Relaxed structures: CdZn4S5

Biaxial strain was applied to CdZn4S5 in the (0001) plane. Positive strain is tensile. Indices refer to the conventional cell of the ordered crystal (P3m1). The atoms and the rest of the lattice relaxed, so that the only stress is the imposed one.

CdZn4S5 (P3m1), relaxed in r2SCAN (VASP):
{"group": "P3m1", "cell": {"a": 3.862, "c": 31.979}, "sites": [["Cd", "1b", "1/3", "2/3", 0.0931], ["Cd", "1b", "1/3", "2/3", 0.3027], ["S", "1b", "1/3", "2/3", 0.014], ["S", "1b", "1/3", "2/3", 0.2235], ["S", "1b", "1/3", "2/3", 0.4332], ["S", "1b", "1/3", "2/3", 0.6269], ["S", "1b", "1/3", "2/3", 0.8205], ["S", "1c", "2/3", "1/3", 0.1273], ["S", "1c", "2/3", "1/3", 0.3369], ["S", "1c", "2/3", "1/3", 0.5301], ["S", "1c", "2/3", "1/3", 0.7237], ["S", "1c", "2/3", "1/3", 0.9172], ["Zn", "1b", "1/3", "2/3", 0.5062], ["Zn", "1b", "1/3", "2/3", 0.6999], ["Zn", "1b", "1/3", "2/3", 0.8935], ["Zn", "1c", "2/3", "1/3", 0.1999], ["Zn", "1c", "2/3", "1/3", 0.4096], ["Zn", "1c", "2/3", "1/3", 0.6032], ["Zn", "1c", "2/3", "1/3", 0.7967], ["Zn", "1c", "2/3", "1/3", 0.9901]]}

CdZn4S5 (P3m1), -2% biaxial strain in the (0001) plane, relaxed in r2SCAN (VASP):
{"group": "P3m1", "cell": {"a": 3.785, "c": 32.381}, "sites": [["Cd", "1b", "1/3", "2/3", 0.0921], ["Cd", "1b", "1/3", "2/3", 0.3019], ["S", "1b", "1/3", "2/3", 0.0143], ["S", "1b", "1/3", "2/3", 0.2242], ["S", "1b", "1/3", "2/3", 0.434], ["S", "1b", "1/3", "2/3", 0.6275], ["S", "1b", "1/3", "2/3", 0.821], ["S", "1c", "2/3", "1/3", 0.128], ["S", "1c", "2/3", "1/3", 0.3378], ["S", "1c", "2/3", "1/3", 0.5308], ["S", "1c", "2/3", "1/3", 0.7243], ["S", "1c", "2/3", "1/3", 0.9176], ["Zn", "1b", "1/3", "2/3", 0.5059], ["Zn", "1b", "1/3", "2/3", 0.6993], ["Zn", "1b", "1/3", "2/3", 0.8927], ["Zn", "1c", "2/3", "1/3", 0.1994], ["Zn", "1c", "2/3", "1/3", 0.4093], ["Zn", "1c", "2/3", "1/3", 0.6026], ["Zn", "1c", "2/3", "1/3", 0.7961], ["Zn", "1c", "2/3", "1/3", 0.9893]]}

CdZn4S5 (P3m1), -2% biaxial strain in the (0001) plane, relaxed in PBEsol (VASP):
{"group": "P3m1", "cell": {"a": 3.762, "c": 32.196}, "sites": [["Cd", "1b", "1/3", "2/3", 0.0922], ["Cd", "1b", "1/3", "2/3", 0.3018], ["S", "1b", "1/3", "2/3", 0.0147], ["S", "1b", "1/3", "2/3", 0.2243], ["S", "1b", "1/3", "2/3", 0.4338], ["S", "1b", "1/3", "2/3", 0.6274], ["S", "1b", "1/3", "2/3", 0.821], ["S", "1c", "2/3", "1/3", 0.128], ["S", "1c", "2/3", "1/3", 0.3376], ["S", "1c", "2/3", "1/3", 0.5306], ["S", "1c", "2/3", "1/3", 0.7242], ["S", "1c", "2/3", "1/3", 0.9178], ["Zn", "1b", "1/3", "2/3", 0.5056], ["Zn", "1b", "1/3", "2/3", 0.6993], ["Zn", "1b", "1/3", "2/3", 0.8929], ["Zn", "1c", "2/3", "1/3", 0.1995], ["Zn", "1c", "2/3", "1/3", 0.409], ["Zn", "1c", "2/3", "1/3", 0.6024], ["Zn", "1c", "2/3", "1/3", 0.7961], ["Zn", "1c", "2/3", "1/3", 0.9897]]}

CdZn4S5 (P3m1), -1% biaxial strain in the (0001) plane, relaxed in r2SCAN (VASP):
{"group": "P3m1", "cell": {"a": 3.823, "c": 32.18}, "sites": [["Cd", "1b", "1/3", "2/3", 0.0926], ["Cd", "1b", "1/3", "2/3", 0.3023], ["S", "1b", "1/3", "2/3", 0.0142], ["S", "1b", "1/3", "2/3", 0.2239], ["S", "1b", "1/3", "2/3", 0.4336], ["S", "1b", "1/3", "2/3", 0.6272], ["S", "1b", "1/3", "2/3", 0.8207], ["S", "1c", "2/3", "1/3", 0.1277], ["S", "1c", "2/3", "1/3", 0.3374], ["S", "1c", "2/3", "1/3", 0.5304], ["S", "1c", "2/3", "1/3", 0.7239], ["S", "1c", "2/3", "1/3", 0.9174], ["Zn", "1b", "1/3", "2/3", 0.506], ["Zn", "1b", "1/3", "2/3", 0.6996], ["Zn", "1b", "1/3", "2/3", 0.8931], ["Zn", "1c", "2/3", "1/3", 0.1997], ["Zn", "1c", "2/3", "1/3", 0.4095], ["Zn", "1c", "2/3", "1/3", 0.6028], ["Zn", "1c", "2/3", "1/3", 0.7963], ["Zn", "1c", "2/3", "1/3", 0.9898]]}

CdZn4S5 (P3m1), -1% biaxial strain in the (0001) plane, relaxed in PBEsol (VASP):
{"group": "P3m1", "cell": {"a": 3.8, "c": 31.986}, "sites": [["Cd", "1b", "1/3", "2/3", 0.0927], ["Cd", "1b", "1/3", "2/3", 0.3022], ["S", "1b", "1/3", "2/3", 0.0145], ["S", "1b", "1/3", "2/3", 0.224], ["S", "1b", "1/3", "2/3", 0.4334], ["S", "1b", "1/3", "2/3", 0.6271], ["S", "1b", "1/3", "2/3", 0.8208], ["S", "1c", "2/3", "1/3", 0.1277], ["S", "1c", "2/3", "1/3", 0.3371], ["S", "1c", "2/3", "1/3", 0.5302], ["S", "1c", "2/3", "1/3", 0.7239], ["S", "1c", "2/3", "1/3", 0.9176], ["Zn", "1b", "1/3", "2/3", 0.5059], ["Zn", "1b", "1/3", "2/3", 0.6996], ["Zn", "1b", "1/3", "2/3", 0.8933], ["Zn", "1c", "2/3", "1/3", 0.1998], ["Zn", "1c", "2/3", "1/3", 0.4092], ["Zn", "1c", "2/3", "1/3", 0.6027], ["Zn", "1c", "2/3", "1/3", 0.7964], ["Zn", "1c", "2/3", "1/3", 0.9901]]}

CdZn4S5 (P3m1), +1% biaxial strain in the (0001) plane, relaxed in r2SCAN (VASP):
{"group": "P3m1", "cell": {"a": 3.901, "c": 31.779}, "sites": [["Cd", "1b", "1/3", "2/3", 0.0937], ["Cd", "1b", "1/3", "2/3", 0.3033], ["S", "1b", "1/3", "2/3", 0.0139], ["S", "1b", "1/3", "2/3", 0.2235], ["S", "1b", "1/3", "2/3", 0.4329], ["S", "1b", "1/3", "2/3", 0.6264], ["S", "1b", "1/3", "2/3", 0.8201], ["S", "1c", "2/3", "1/3", 0.1271], ["S", "1c", "2/3", "1/3", 0.3367], ["S", "1c", "2/3", "1/3", 0.5296], ["S", "1c", "2/3", "1/3", 0.7232], ["S", "1c", "2/3", "1/3", 0.9169], ["Zn", "1b", "1/3", "2/3", 0.5064], ["Zn", "1b", "1/3", "2/3", 0.7], ["Zn", "1b", "1/3", "2/3", 0.8937], ["Zn", "1c", "2/3", "1/3", 0.2004], ["Zn", "1c", "2/3", "1/3", 0.4099], ["Zn", "1c", "2/3", "1/3", 0.6031], ["Zn", "1c", "2/3", "1/3", 0.7967], ["Zn", "1c", "2/3", "1/3", 0.9904]]}

CdZn4S5 (P3m1), +1% biaxial strain in the (0001) plane, relaxed in PBEsol (VASP):
{"group": "P3m1", "cell": {"a": 3.877, "c": 31.568}, "sites": [["Cd", "1b", "1/3", "2/3", 0.0937], ["Cd", "1b", "1/3", "2/3", 0.3029], ["S", "1b", "1/3", "2/3", 0.0142], ["S", "1b", "1/3", "2/3", 0.2233], ["S", "1b", "1/3", "2/3", 0.4325], ["S", "1b", "1/3", "2/3", 0.6264], ["S", "1b", "1/3", "2/3", 0.8203], ["S", "1c", "2/3", "1/3", 0.127], ["S", "1c", "2/3", "1/3", 0.3362], ["S", "1c", "2/3", "1/3", 0.5295], ["S", "1c", "2/3", "1/3", 0.7234], ["S", "1c", "2/3", "1/3", 0.9172], ["Zn", "1b", "1/3", "2/3", 0.5062], ["Zn", "1b", "1/3", "2/3", 0.7001], ["Zn", "1b", "1/3", "2/3", 0.894], ["Zn", "1c", "2/3", "1/3", 0.2003], ["Zn", "1c", "2/3", "1/3", 0.4095], ["Zn", "1c", "2/3", "1/3", 0.6032], ["Zn", "1c", "2/3", "1/3", 0.7971], ["Zn", "1c", "2/3", "1/3", 0.9909]]}

CdZn4S5 (P3m1), +2% biaxial strain in the (0001) plane, relaxed in r2SCAN (VASP):
{"group": "P3m1", "cell": {"a": 3.939, "c": 31.592}, "sites": [["Cd", "1b", "1/3", "2/3", 0.0942], ["Cd", "1b", "1/3", "2/3", 0.3036], ["S", "1b", "1/3", "2/3", 0.0138], ["S", "1b", "1/3", "2/3", 0.2232], ["S", "1b", "1/3", "2/3", 0.4325], ["S", "1b", "1/3", "2/3", 0.6262], ["S", "1b", "1/3", "2/3", 0.8198], ["S", "1c", "2/3", "1/3", 0.1268], ["S", "1c", "2/3", "1/3", 0.3362], ["S", "1c", "2/3", "1/3", 0.5294], ["S", "1c", "2/3", "1/3", 0.723], ["S", "1c", "2/3", "1/3", 0.9168], ["Zn", "1b", "1/3", "2/3", 0.5066], ["Zn", "1b", "1/3", "2/3", 0.7002], ["Zn", "1b", "1/3", "2/3", 0.8939], ["Zn", "1c", "2/3", "1/3", 0.2005], ["Zn", "1c", "2/3", "1/3", 0.41], ["Zn", "1c", "2/3", "1/3", 0.6034], ["Zn", "1c", "2/3", "1/3", 0.797], ["Zn", "1c", "2/3", "1/3", 0.9909]]}

CdZn4S5 (P3m1), +2% biaxial strain in the (0001) plane, relaxed in PBEsol (VASP):
{"group": "P3m1", "cell": {"a": 3.915, "c": 31.365}, "sites": [["Cd", "1b", "1/3", "2/3", 0.0943], ["Cd", "1b", "1/3", "2/3", 0.3033], ["S", "1b", "1/3", "2/3", 0.014], ["S", "1b", "1/3", "2/3", 0.223], ["S", "1b", "1/3", "2/3", 0.4321], ["S", "1b", "1/3", "2/3", 0.6261], ["S", "1b", "1/3", "2/3", 0.8201], ["S", "1c", "2/3", "1/3", 0.1266], ["S", "1c", "2/3", "1/3", 0.3357], ["S", "1c", "2/3", "1/3", 0.5291], ["S", "1c", "2/3", "1/3", 0.7231], ["S", "1c", "2/3", "1/3", 0.917], ["Zn", "1b", "1/3", "2/3", 0.5064], ["Zn", "1b", "1/3", "2/3", 0.7004], ["Zn", "1b", "1/3", "2/3", 0.8944], ["Zn", "1c", "2/3", "1/3", 0.2006], ["Zn", "1c", "2/3", "1/3", 0.4097], ["Zn", "1c", "2/3", "1/3", 0.6034], ["Zn", "1c", "2/3", "1/3", 0.7974], ["Zn", "1c", "2/3", "1/3", 0.9913]]}

CdZn4S5 (P3m1), +2% biaxial strain in the (0001) plane, other dimensions held, relaxed in r2SCAN (VASP):
{"group": "P3m1", "cell": {"a": 3.939, "c": 31.982}, "sites": [["Cd", "1b", "1/3", "2/3", 0.0941], ["Cd", "1b", "1/3", "2/3", 0.3032], ["S", "1b", "1/3", "2/3", 0.0141], ["S", "1b", "1/3", "2/3", 0.2232], ["S", "1b", "1/3", "2/3", 0.4325], ["S", "1b", "1/3", "2/3", 0.6265], ["S", "1b", "1/3", "2/3", 0.8203], ["S", "1c", "2/3", "1/3", 0.1269], ["S", "1c", "2/3", "1/3", 0.3362], ["S", "1c", "2/3", "1/3", 0.5295], ["S", "1c", "2/3", "1/3", 0.7234], ["S", "1c", "2/3", "1/3", 0.9172], ["Zn", "1b", "1/3", "2/3", 0.5061], ["Zn", "1b", "1/3", "2/3", 0.7], ["Zn", "1b", "1/3", "2/3", 0.8939], ["Zn", "1c", "2/3", "1/3", 0.2001], ["Zn", "1c", "2/3", "1/3", 0.4095], ["Zn", "1c", "2/3", "1/3", 0.6032], ["Zn", "1c", "2/3", "1/3", 0.7971], ["Zn", "1c", "2/3", "1/3", 0.9909]]}

CdZn4S5 (P3m1), +2% biaxial strain in the (0001) plane, other dimensions held, relaxed in PBEsol (VASP):
{"group": "P3m1", "cell": {"a": 3.915, "c": 31.769}, "sites": [["Cd", "1b", "1/3", "2/3", 0.0941], ["Cd", "1b", "1/3", "2/3", 0.3032], ["S", "1b", "1/3", "2/3", 0.0143], ["S", "1b", "1/3", "2/3", 0.2234], ["S", "1b", "1/3", "2/3", 0.4323], ["S", "1b", "1/3", "2/3", 0.6263], ["S", "1b", "1/3", "2/3", 0.8203], ["S", "1c", "2/3", "1/3", 0.1269], ["S", "1c", "2/3", "1/3", 0.3359], ["S", "1c", "2/3", "1/3", 0.5293], ["S", "1c", "2/3", "1/3", 0.7233], ["S", "1c", "2/3", "1/3", 0.9173], ["Zn", "1b", "1/3", "2/3", 0.5061], ["Zn", "1b", "1/3", "2/3", 0.7001], ["Zn", "1b", "1/3", "2/3", 0.8941], ["Zn", "1c", "2/3", "1/3", 0.2003], ["Zn", "1c", "2/3", "1/3", 0.4094], ["Zn", "1c", "2/3", "1/3", 0.6031], ["Zn", "1c", "2/3", "1/3", 0.7971], ["Zn", "1c", "2/3", "1/3", 0.9911]]}
